Relaxed structures: TaNbN2

A uniaxial stress strained TaNbN2 along [010]. Positive strain is tensile. Indices refer to the conventional cell of the ordered crystal (Pmma). On the hexagonal axes of the simpler crystal in which Nb and Ta aren't told apart, [010] is of the type <11-20>. The atoms and the rest of the lattice relaxed, so that the only stress is the imposed one.

TaNbN2 (Pmma), relaxed in RPBE (VASP):
{"group": "Pmma", "cell": {"a": 5.651, "b": 2.999, "c": 5.192}, "sites": [["N", "2a", 0, 0, 0], ["N", "2d", 0, 0.5, 0.5], ["Nb", "2e", 0.25, 0, 0.6653], ["Ta", "2f", 0.25, 0.5, 0.1686]]}

TaNbN2 (Pmma), -1% uniaxial strain along [010], relaxed in r2SCAN (VASP):
{"group": "Pmma", "cell": {"a": 5.618, "b": 2.932, "c": 5.147}, "sites": [["N", "2a", 0, 0, 0], ["N", "2d", 0, 0.5, 0.5], ["Nb", "2e", 0.25, 0, 0.6662], ["Ta", "2f", 0.25, 0.5, 0.169]]}

TaNbN2 (Pmma), -1% uniaxial strain along [010], relaxed in PBE (Quantum ESPRESSO):
{"group": "Pmma", "cell": {"a": 5.604, "b": 2.946, "c": 5.168}, "sites": [["N", "2a", 0, 0, 0], ["N", "2d", 0, 0.5, 0.5], ["Nb", "2e", 0.25, 0, 0.666], ["Ta", "2f", 0.25, 0.5, 0.169]]}

TaNbN2 (Pmma), -0.5% uniaxial strain along [010], relaxed in r2SCAN (VASP):
{"group": "Pmma", "cell": {"a": 5.613, "b": 2.947, "c": 5.138}, "sites": [["N", "2a", 0, 0, 0], ["N", "2d", 0, 0.5, 0.5], ["Nb", "2e", 0.25, 0, 0.6658], ["Ta", "2f", 0.25, 0.5, 0.1686]]}

TaNbN2 (Pmma), -0.5% uniaxial strain along [010], relaxed in PBE (Quantum ESPRESSO):
{"group": "Pmma", "cell": {"a": 5.598, "b": 2.961, "c": 5.16}, "sites": [["N", "2a", 0, 0, 0], ["N", "2d", 0, 0.5, 0.5], ["Nb", "2e", 0.25, 0, 0.6657], ["Ta", "2f", 0.25, 0.5, 0.1687]]}

TaNbN2 (Pmma), +0.5% uniaxial strain along [010], relaxed in r2SCAN (VASP):
{"group": "Pmma", "cell": {"a": 5.603, "b": 2.976, "c": 5.121}, "sites": [["N", "2a", 0, 0, 0], ["N", "2d", 0, 0.5, 0.5], ["Nb", "2e", 0.25, 0, 0.6651], ["Ta", "2f", 0.25, 0.5, 0.168]]}

TaNbN2 (Pmma), +0.5% uniaxial strain along [010], relaxed in PBE (Quantum ESPRESSO):
{"group": "Pmma", "cell": {"a": 5.587, "b": 2.991, "c": 5.145}, "sites": [["N", "2a", 0, 0, 0], ["N", "2d", 0, 0.5, 0.5], ["Nb", "2e", 0.25, 0, 0.665], ["Ta", "2f", 0.25, 0.5, 0.168]]}

TaNbN2 (Pmma), +1% uniaxial strain along [010], relaxed in r2SCAN (VASP):
{"group": "Pmma", "cell": {"a": 5.598, "b": 2.991, "c": 5.112}, "sites": [["N", "2a", 0, 0, 0], ["N", "2d", 0, 0.5, 0.5], ["Nb", "2e", 0.25, 0, 0.6648], ["Ta", "2f", 0.25, 0.5, 0.1676]]}

TaNbN2 (Pmma), +1% uniaxial strain along [010], relaxed in PBE (Quantum ESPRESSO):
{"group": "Pmma", "cell": {"a": 5.582, "b": 3.006, "c": 5.138}, "sites": [["N", "2a", 0, 0, 0], ["N", "2d", 0, 0.5, 0.5], ["Nb", "2e", 0.25, 0, 0.6647], ["Ta", "2f", 0.25, 0.5, 0.1677]]}

TaNbN2 (Pmma), +1% uniaxial strain along [010], relaxed in RPBE (VASP):
{"group": "Pmma", "cell": {"a": 5.64, "b": 3.029, "c": 5.177}, "sites": [["N", "2a", 0, 0, 0], ["N", "2d", 0, 0.5, 0.5], ["Nb", "2e", 0.25, 0, 0.6646], ["Ta", "2f", 0.25, 0.5, 0.168]]}

TaNbN2 (Pmma), +1% uniaxial strain along [010], other dimensions held, relaxed in r2SCAN (VASP):
{"group": "Pmma", "cell": {"a": 5.609, "b": 2.991, "c": 5.13}, "sites": [["N", "2a", 0, 0, 0], ["N", "2d", 0, 0.5, 0.5], ["Nb", "2e", 0.25, 0, 0.665], ["Ta", "2f", 0.25, 0.5, 0.1679]]}

TaNbN2 (Pmma), +1% uniaxial strain along [010], other dimensions held, relaxed in PBE (Quantum ESPRESSO):
{"group": "Pmma", "cell": {"a": 5.592, "b": 3.006, "c": 5.152}, "sites": [["N", "2a", 0, 0, 0], ["N", "2d", 0, 0.5, 0.5], ["Nb", "2e", 0.25, 0, 0.6649], ["Ta", "2f", 0.25, 0.5, 0.168]]}
